Monoclinic CdScAlS2Te2 from first principles

CdScAlS2Te2 was derived from CdGa2S2Te2 (C2; itself made from CdGa2S4 by substitution) by replacing 50% of the Ga by Al in an ordered pattern, then replacing Ga by Sc.

r2SCAN: meta-GGA DFT (VASP), gave the structure
PBEsol: plane-wave DFT (GPAW), relaxed for itself
PET-OMat-S: machine-learned potential, relaxed for itself

Computing times, on virtual CPUs of a shared Intel Xeon server
Method | k-points | One run
r2SCAN (VASP) | 5×5×6 | not given
r2SCAN (GPAW) | 5×5×6 | 6.4 min on 4 CPUs
PBEsol (GPAW) | 5×5×6 | 2.9 min on 2 CPUs
PET-OMat-S | n/a | under 1 s on 1 CPU
One run is the wall time to compute the 7-atom cell from scratch, at fixed geometry with those k-points, plus any analysis of its bands, orbitals and charges, which differs between methods.

Spin-orbit coupling is left out of the properties listed below, though the crystal holds Te. The formation energy's elemental references include the S8 molecule.

The crystal is monoclinic (C2). Its primitive cell in JSON:
{"lattice_angstrom": [[4.3124, -5.4763, 0.0543], [4.3124, 5.4763, 0.0543], [-4.2517, 0.0, 4.4006]], "species": ["S", "S", "Al", "Sc", "Cd", "Te", "Te"], "fractional": [[0.6469, 0.912, 0.0631], [0.088, 0.3531, 0.9369], [0.7629, 0.2371, 0.5], [0.4737, 0.5263, 0.0], [0.9962, 0.0038, 0.0], [0.8906, 0.6083, 0.4786], [0.3917, 0.1094, 0.5214]]}

At 0 K, PET-OMat-S finds no imaginary vibration in a supercell of 56 atoms.

Property | r2SCAN | PBEsol | PET-OMat-S
Band gap (eV) | 2.02 | 1.67 | n/a
Formation energy (eV/atom) | −1.056 | −0.844 | −0.888
Volume per atom (Å³) | 30.05 | 28.56 | 30.66
Bulk modulus (GPa) | n/a | n/a | 25
Harmonic-mean electron mass (m_e) | 0.876 | n/a | n/a

In r2SCAN the gap is indirect; the valence edge is mainly Te p; the conduction edge is mainly Sc d.